Relaxed structures: TaNb2CN2

Films of TaNb2CN2 with (010) faces were cut to different thicknesses. Each has the bulk's composition, and bare surfaces. Indices refer to the conventional cell of the ordered crystal (Imm2). The in-plane lattice was held at the bulk's, and all atoms relaxed.

The (010) surface of TaNb2CN2 (Imm2), 4.4 Å film, relaxed in PBE:
12
Lattice="9.6174 0 0 0 3.129 0 0 0 15.2027" pbc="T T F"
C 1.536 1.564 6.294
N 8.06 1.564 6.297
Ta 0.028 0 6.573
N 4.85 1.564 6.629
Nb 3.036 0 6.653
Nb 6.534 0 6.652
Nb 7.845 1.564 8.55
N 0.041 0 8.574
Nb 1.726 1.564 8.551
Ta 4.837 1.564 8.63
N 3.252 0 8.905
C 6.344 0 8.909

The (010) surface of TaNb2CN2 (Imm2), 6.6 Å film, relaxed in PBE:
18
Lattice="9.6174 0 0 0 3.129 0 0 0 17.4054" pbc="T T F"
C 1.562 1.564 6.333
N 8.049 1.564 6.412
N 4.834 1.564 6.471
Nb 3.077 0 6.612
Nb 6.426 0 6.642
Ta 0.064 0 6.672
N 3.303 0 8.703
C 6.377 0 8.703
N 9.592 0 8.703
Nb 1.698 1.564 8.703
Ta 4.856 1.564 8.703
Nb 7.899 1.564 8.703
Ta 0.064 0 10.734
Nb 3.077 0 10.793
Nb 6.426 0 10.764
N 4.834 1.564 10.935
N 8.049 1.564 10.993
C 1.562 1.564 11.073

The (010) surface of TaNb2CN2 (Imm2), 8.8 Å film, relaxed in PBE:
24
Lattice="9.6174 0 0 0 3.129 0 0 0 19.6081" pbc="T T F"
C 1.529 1.564 6.259
N 8.051 1.564 6.272
Ta 0.03 0 6.577
Nb 3.035 0 6.612
Nb 6.513 0 6.615
N 4.835 1.564 6.551
N 0.002 0 8.632
Nb 1.674 1.564 8.591
Ta 4.876 1.564 8.641
Nb 7.876 1.564 8.572
N 3.302 0 8.757
C 6.363 0 8.764
C 1.554 1.564 10.844
N 8.11 1.564 10.851
Ta 0.068 0 10.967
Nb 3.068 0 11.036
Nb 6.483 0 11.017
N 4.811 1.564 10.977
Nb 1.704 1.564 12.993
Ta 4.838 1.564 13.031
Nb 7.844 1.564 12.996
N 0.027 0 13.057
N 3.243 0 13.336
C 6.338 0 13.349
